Tetragonal Au6GeSO8 from first principles

This crystal was modelled from Ag6SiSO8 (I41/amd) by replacing Si by Ge, then replacing Ag by Au.

How was it computed?
The geometry is from r2SCAN (VASP, 520 eV cutoff) under symmetry constraints. Values from PBEsol (VASP) and the machine-learned potential MACE-MPA-0 follow a separate relaxation.

Computing times, on virtual CPUs of a shared Intel Xeon server
Method | k-points | One run
r2SCAN (VASP) | 5×5×5 | 5 min on 16 CPUs
PBEsol (VASP) | 5×5×5 | 5.6 min on 8 CPUs
r2SCAN-L (VASP) | 5×5×5 | 4.2 min on 16 CPUs
HSE06 (VASP) | 3×3×3 | 71 min on 16 CPUs
MACE-MPA-0 | n/a | 1.1 s on 1 CPU
One run is the wall time to compute the 32-atom cell from scratch, at fixed geometry with those k-points, plus any analysis of its bands, orbitals and charges, which differs between methods.

The formation energy's elemental references include the S8 molecule.

Where are the atoms?
The crystal is tetragonal, I41/amd (No. 141, origin choice 1), with a = 6.989 Å, c = 18.422 Å. Its sites are O 16h (0.288, 0, 0.1954), 16h (0, 0.174, 0.0462); Ge 4b (0, 0, 1/2); S 4a (0, 0, 0); Au 8e (0, 0, 0.2827), 16f (0.293, 1/4, 0.1250). Ge has 4 O at 1.79 Å; S has 4 O at 1.48 Å.

What does the calculation predict?
Formation energy (eV/atom): r2SCAN gives −0.558, PBEsol gives −0.498, MACE-MPA-0 gives −0.596
Volume per atom (Å³): r2SCAN gives 14.06, PBEsol gives 13.74, MACE-MPA-0 gives 14.48

It has no band gap in r2SCAN.

What is known of its stability?
At 0 K, MACE-MPA-0 finds it unstable, with imaginary vibration at the zone centre (down to 71i cm⁻¹).